Relaxed structures: TiIr3

In TiIr3, one Ir atom in 24 was replaced by Pd or In. All runs used one cell of 32 atoms, in which the atoms and the lattice relaxed.

Pd substituting for Ir in TiIr3 (Pm-3m), 1 in 24, relaxed in r2SCAN:
{"group": "P4/mmm", "cell": {"a": 7.708, "c": 7.697}, "sites": [["Ir", "1b", 0, 0, 0.5], ["Ir", "1c", 0.5, 0.5, 0], ["Ir", "1d", 0.5, 0.5, 0.5], ["Ir", "2e", 0, 0.5, 0.5], ["Ir", "2f", 0, 0.5, 0], ["Ir", "8s", 0, 0.2501, 0.2512], ["Ir", "8t", 0.2502, 0.5, 0.2496], ["Pd", "1a", 0, 0, 0], ["Ti", "4j", 0.2524, 0.2524, 0], ["Ti", "4k", 0.2495, 0.2495, 0.5]]}

Pd substituting for Ir in TiIr3 (Pm-3m), 1 in 24, relaxed in PBEsol:
{"group": "P4/mmm", "cell": {"a": 7.672, "c": 7.663}, "sites": [["Ir", "1b", 0, 0, 0.5], ["Ir", "1c", 0.5, 0.5, 0], ["Ir", "1d", 0.5, 0.5, 0.5], ["Ir", "2e", 0, 0.5, 0.5], ["Ir", "2f", 0, 0.5, 0], ["Ir", "8s", 0, 0.2501, 0.2512], ["Ir", "8t", 0.2502, 0.5, 0.2496], ["Pd", "1a", 0, 0, 0], ["Ti", "4j", 0.2521, 0.2521, 0], ["Ti", "4k", 0.2496, 0.2496, 0.5]]}

Pd substituting for Ir in TiIr3 (Pm-3m), 1 in 24, relaxed in HSE06:
{"group": "P4/mmm", "cell": {"a": 7.676, "c": 7.663}, "sites": [["Ir", "1b", 0, 0, 0.5], ["Ir", "1c", 0.5, 0.5, 0], ["Ir", "1d", 0.5, 0.5, 0.5], ["Ir", "2e", 0, 0.5, 0.5], ["Ir", "2f", 0, 0.5, 0], ["Ir", "8s", 0, 0.2502, 0.2508], ["Ir", "8t", 0.2503, 0.5, 0.2497], ["Pd", "1a", 0, 0, 0], ["Ti", "4j", 0.2529, 0.2529, 0], ["Ti", "4k", 0.2493, 0.2493, 0.5]]}

In substituting for Ir in TiIr3 (Pm-3m), 1 in 24, relaxed in r2SCAN:
{"group": "P4/mmm", "cell": {"a": 7.761, "c": 7.678}, "sites": [["In", "1a", 0, 0, 0], ["Ir", "1b", 0, 0, 0.5], ["Ir", "1c", 0.5, 0.5, 0], ["Ir", "1d", 0.5, 0.5, 0.5], ["Ir", "2e", 0, 0.5, 0.5], ["Ir", "2f", 0, 0.5, 0], ["Ir", "8s", 0, 0.2534, 0.2538], ["Ir", "8t", 0.2507, 0.5, 0.2503], ["Ti", "4j", 0.2602, 0.2602, 0], ["Ti", "4k", 0.2496, 0.2496, 0.5]]}

In substituting for Ir in TiIr3 (Pm-3m), 1 in 24, relaxed in PBEsol:
{"group": "P4/mmm", "cell": {"a": 7.719, "c": 7.652}, "sites": [["In", "1a", 0, 0, 0], ["Ir", "1b", 0, 0, 0.5], ["Ir", "1c", 0.5, 0.5, 0], ["Ir", "1d", 0.5, 0.5, 0.5], ["Ir", "2e", 0, 0.5, 0.5], ["Ir", "2f", 0, 0.5, 0], ["Ir", "8s", 0, 0.2534, 0.2542], ["Ir", "8t", 0.2506, 0.5, 0.2502], ["Ti", "4j", 0.2597, 0.2597, 0], ["Ti", "4k", 0.2498, 0.2498, 0.5]]}

In substituting for Ir in TiIr3 (Pm-3m), 1 in 24, relaxed in HSE06:
{"group": "P4/mmm", "cell": {"a": 7.736, "c": 7.63}, "sites": [["In", "1a", 0, 0, 0], ["Ir", "1b", 0, 0, 0.5], ["Ir", "1c", 0.5, 0.5, 0], ["Ir", "1d", 0.5, 0.5, 0.5], ["Ir", "2e", 0, 0.5, 0.5], ["Ir", "2f", 0, 0.5, 0], ["Ir", "8s", 0, 0.2533, 0.2533], ["Ir", "8t", 0.251, 0.5, 0.2503], ["Ti", "4j", 0.2609, 0.2609, 0], ["Ti", "4k", 0.249, 0.249, 0.5]]}
